Crystal record: Zr6IrCu5 (Cmmm)

The starting structure is a calculated one from the Alexandria database (agm006091120).

Our DFT code relaxed the cell in r2SCAN, with our DFT code's soft PAW datasets, plane waves to 500 eV, Gaussian smearing of 0.1 eV. That geometry also served for the hybrid HSE06 (our DFT code). A copy was also relaxed with PBEsol (our DFT code) and the machine-learned potential PET-OMat-S.

Computing times, on virtual CPUs of a shared AMD EPYC server
Method | k-points | One run
r2SCAN (our DFT code) | 8×8×5 | 2.4 min on 1 CPU
r2SCAN (VASP) | 8×8×5 | not given
PBEsol (our DFT code) | 8×8×5 | 85 s on 1 CPU
r2SCAN+SOC (our DFT code) | 8×8×5 | 2 min on 4 CPUs
HSE06 (our DFT code) | 8×8×5 | 79 s on 16 CPUs
HISS (our DFT code) | 8×8×5 | 79 s on 16 CPUs
PET-OMat-S | n/a | under 1 s on 1 CPU
One run is the wall time to compute the 12-atom cell from scratch, at fixed geometry with those k-points, plus any analysis of its bands, orbitals and charges, which differs between methods.

HSE06 tends to make a metal's bands too wide and its moments too large, so a GGA is often nearer to measurement. The density of states is a broadened average over interpolated bands, and can be 20% or more from the value at the Fermi level itself.

data_Zr6IrCu5
_symmetry_space_group_name_H-M 'Cmmm'
_symmetry_Int_Tables_number 65
_cell_length_a 4.589
_cell_length_b 13.774
_cell_length_c 6.593
_cell_angle_alpha 90
_cell_angle_beta 90
_cell_angle_gamma 90
loop_
_atom_site_label
_atom_site_fract_x
_atom_site_fract_y
_atom_site_fract_z
Cu1 0 0.5 0.5
Cu2 0 0.1752 0
Cu3 0 0.1643 0.5
Zr1 0 0 0.2489
Zr2 0 0.3347 0.2507
Ir1 0 0.5 0

At 0 K, PBEsol finds a vibration that is very soft or unstable.

Property | r2SCAN | HSE06 | PBEsol | PET-OMat-S
Formation energy (eV/atom) | −0.275 | n/a | −0.266 | −0.270
Volume per atom (Å³) | 17.36 | n/a | 16.91 | 17.54
Bulk modulus (GPa) | n/a | n/a | n/a | 125
Density of states within 0.4 eV of E_F (states/eV per atom) | 0.87 | 0.74 | 0.89 | n/a
Highest phonon at Γ (cm⁻¹) | n/a | n/a | 211 | 200

It has no band gap in r2SCAN, and the states at the Fermi level are mainly Zr d. It has none in HSE06 or HISS either.